Relaxed structures: ZrN

One point defect at a time was put into ZrN: Zr vacancy; N interstitial; B interstitial. The perfect cell has 36 atoms. Its lattice was held, and the atoms relaxed.

A neutral B interstitial in ZrN (P63/mmc), 36-atom cell, relaxed in PBEsol (Quantum ESPRESSO):
{"group": "R3m", "cell": {"a": 9.489, "c": 16.312}, "sites": [["B", "3a", 0, 0, 0.128], ["N", "9b", 0.1878, 0.0939, 0.1062], ["N", "9b", 0.2177, 0.1089, 0.6111], ["N", "9b", 0.2192, 0.4385, 0.6036], ["N", "9b", 0.2207, 0.4414, 0.1096], ["N", "9b", 0.221, 0.4419, 0.4411], ["N", "9b", 0.2211, 0.4422, 0.9435], ["Zr", "3a", 0, 0, 0.0004], ["Zr", "3a", 0, 0, 0.3622], ["Zr", "3a", 0, 0, 0.6931], ["Zr", "9b", 0.1008, 0.5504, 0.8676], ["Zr", "9b", 0.1062, 0.5531, 0.5218], ["Zr", "9b", 0.1109, 0.5554, 0.1909], ["Zr", "18c", 0.0005, 0.3312, 0.0263]]}
